Relaxed structures: Pd5S2

In Pd5S2, one Pd atom in 20 (10-fold site) was replaced by Mn or Cu. All runs used one cell of 28 atoms, in which the atoms and the lattice relaxed.

Mn substituting for Pd (10-fold site) in Pd5S2 (P-1), 1 in 20, spin-polarized, relaxed in r2SCAN:
28
Lattice="6.7233 -2.9059 -0.0802 -0.7562 5.8548 5.4646 -0.7789 -5.8228 5.4277" pbc="T T T"
Pd -0.185 -0.839 1.382
Pd 2.767 -0.788 1.431
S 4.884 -1.851 2.004
Pd 4.918 -5.538 2.997
Pd 4.97 0.355 3.064
S 1.159 -1.071 3.351
Pd 3.215 -2.12 3.987
Pd 2.414 -4.977 4.126
Pd -0.513 0.835 4.084
Pd 2.337 0.879 4.062
S 4.517 -3.985 4.684
S 4.479 1.858 4.785
Pd 0.637 3.254 5.001
Pd 0.613 -2.599 5.055
Pd 4.547 -6.094 5.772
Pd 4.564 -0.326 5.751
S 0.677 -4.762 6.102
S 0.752 1.112 6.09
Pd 2.82 2.165 6.67
Pd 2.725 -3.675 6.809
Pd -0.938 -0.807 6.778
Pd 1.962 -0.809 6.805
S 4.073 -1.834 7.47
Mn 0.119 -3.183 7.77
Pd 0.255 2.614 7.79
S 0.36 -0.926 8.82
Pd 2.406 -2.146 9.36
Pd 5.377 -2.073 9.449

Mn substituting for Pd (10-fold site) in Pd5S2 (P-1), 1 in 20, spin-polarized, relaxed in PBEsol:
28
Lattice="6.6843 -2.852 0.0399 -0.6664 5.7215 5.3384 -0.6869 -5.7347 5.3498" pbc="T T T"
Pd -0.168 -0.801 1.36
Pd 2.762 -0.81 1.425
S 4.881 -1.835 2.038
Pd 4.951 -5.44 3.034
Pd 5.041 0.319 3.067
S 1.179 -1.044 3.328
Pd 3.251 -2.045 3.964
Pd -0.442 0.767 3.976
Pd 2.409 0.887 3.99
Pd 2.434 -4.898 4.124
S 4.521 -3.892 4.688
S 4.53 1.828 4.758
Pd 0.684 -2.574 5.024
Pd 0.699 3.139 4.954
Pd 4.631 -5.993 5.745
Pd 4.649 -0.338 5.706
S 0.841 1.011 6.006
S 0.754 -4.694 6.08
Pd -0.836 -0.765 6.645
Pd 2.91 2.051 6.606
Pd 2.079 -0.865 6.732
Pd 2.838 -3.686 6.757
S 4.185 -1.851 7.41
Mn 0.287 -3.098 7.659
Pd 0.359 2.529 7.68
S 0.474 -0.982 8.693
Pd 2.561 -2.081 9.293
Pd 5.489 -2.098 9.413

Cu substituting for Pd (10-fold site) in Pd5S2 (P-1), 1 in 20, relaxed in r2SCAN:
28
Lattice="6.7169 -2.8841 -0.0348 -0.7135 5.8229 5.3916 -0.7704 -5.846 5.4096" pbc="T T T"
Pd -0.188 -0.811 1.34
Pd 2.748 -0.766 1.427
S 4.853 -1.856 2.026
Pd 5.02 0.326 3.027
Pd 4.938 -5.477 3.05
S 1.137 -1.068 3.337
Pd 3.226 -2.115 3.969
Pd -0.53 0.765 4.039
Pd 2.374 0.847 4.04
Pd 2.373 -5.012 4.135
S 4.515 1.834 4.718
S 4.455 -3.983 4.769
Pd 0.668 3.205 4.927
Pd 0.64 -2.586 5.058
Pd 4.539 -6.186 5.726
Pd 4.591 -0.312 5.741
S 0.771 1.078 6.03
S 0.683 -4.724 6.119
Pd 2.851 2.145 6.627
Pd 2.799 -3.697 6.734
Pd -0.921 -0.895 6.763
Pd 2.018 -0.786 6.797
S 4.133 -1.846 7.447
Cu 0.257 -3.195 7.747
Pd 0.288 2.6 7.714
S 0.408 -1.027 8.733
Pd 2.455 -2.193 9.297
Pd -1.27 0.806 9.461

Cu substituting for Pd (10-fold site) in Pd5S2 (P-1), 1 in 20, relaxed in PBEsol:
28
Lattice="6.6813 -2.8552 0.0654 -0.6438 5.7321 5.3015 -0.6679 -5.7452 5.3125" pbc="T T T"
Pd -0.164 -0.77 1.327
Pd 2.753 -0.817 1.425
S 4.87 -1.854 2.049
Pd 4.968 -5.405 3.046
Pd 5.052 0.299 3.038
S 1.177 -1.04 3.333
Pd 3.268 -2.044 3.964
Pd -0.462 0.734 3.959
Pd 2.428 0.866 3.997
Pd 2.427 -4.898 4.11
S 4.522 -3.891 4.745
S 4.557 1.831 4.697
Pd 0.714 3.137 4.89
Pd 0.701 -2.573 5.027
Pd 4.626 -6.063 5.683
Pd 4.664 -0.301 5.697
S 0.788 -4.697 6.034
S 0.842 1.029 5.97
Pd -0.804 -0.827 6.649
Pd 2.928 2.069 6.573
Pd 2.888 -3.688 6.688
Pd 2.107 -0.823 6.714
S 4.219 -1.839 7.372
Cu 0.371 -3.141 7.645
Pd 0.384 2.572 7.626
S 0.528 -0.987 8.623
Pd 2.593 -2.095 9.216
Pd -1.131 0.769 9.283
